Orthorhombic Zr2AuB2 from first principles

The starting structure is a calculated one from the Open Quantum Materials Database.

Method
We optimised the atoms and lattice with plane-wave r2SCAN in our DFT code, keeping the symmetry. We then ran the hybrid HSE06 (our DFT code) on the result. For comparison we relaxed it with PBEsol (our DFT code) and the machine-learned potential PET-MAD-S 1.6.

Computing times, on virtual CPUs of a shared AMD EPYC server
Method | k-points | One run
r2SCAN (our DFT code) | 12×11×12 | 63 s on 1 CPU
r2SCAN (VASP) | 12×11×12 | not given
PBEsol (our DFT code) | 12×11×12 | 39 s on 1 CPU
r2SCAN+SOC (our DFT code) | 12×11×12 | 78 s on 2 CPUs
MVS (VASP) | 12×11×12 | not given
HSE06 (our DFT code) | 11×10×11 | 31 s on 8 CPUs
PET-MAD-S 1.6 | n/a | under 1 s on 1 CPU
One run is the wall time to compute the 5-atom cell from scratch, at fixed geometry with those k-points, plus any analysis of its bands, orbitals and charges, which differs between methods.

HSE06 tends to make a metal's bands too wide and its moments too large, so a GGA is often nearer to measurement. The density of states is a broadened average over interpolated bands, and can be 20% or more from the value at the Fermi level itself.

Structure
The crystal is orthorhombic (Cmmm). Its primitive cell in extended XYZ format, in Å:
5
Lattice="3.1442 0 0 0 0 3.4039 1.5721 -6.6714 0" pbc="T T T"
B 1.572 -2.98 1.702
B 3.144 -3.692 1.702
Zr 1.572 -4.753 0
Zr 3.144 -1.918 0
Au 1.572 0 1.702

Properties
Property | r2SCAN | HSE06 | PBEsol | PET-MAD-S 1.6
Formation energy (eV/atom) | −0.823 | n/a | −0.820 | −0.824
Volume per atom (Å³) | 14.28 | n/a | 13.91 | 14.17
Bulk modulus (GPa) | n/a | n/a | 174 | 152
Density of states at E_F (states/eV per atom) | 0.47 | 0.40 | 0.50 | n/a
Shear modulus (GPa) | n/a | n/a | 76 | 92
Debye temperature from elasticity (K) | n/a | n/a | 389 | 427
Highest phonon at Γ (cm⁻¹) | n/a | n/a | 918 | 872

It has no band gap in r2SCAN, and the states at the Fermi level are mainly Zr d. It has none in HSE06 either.

Stability
At 0 K, PBEsol finds no imaginary vibration at the zone centre.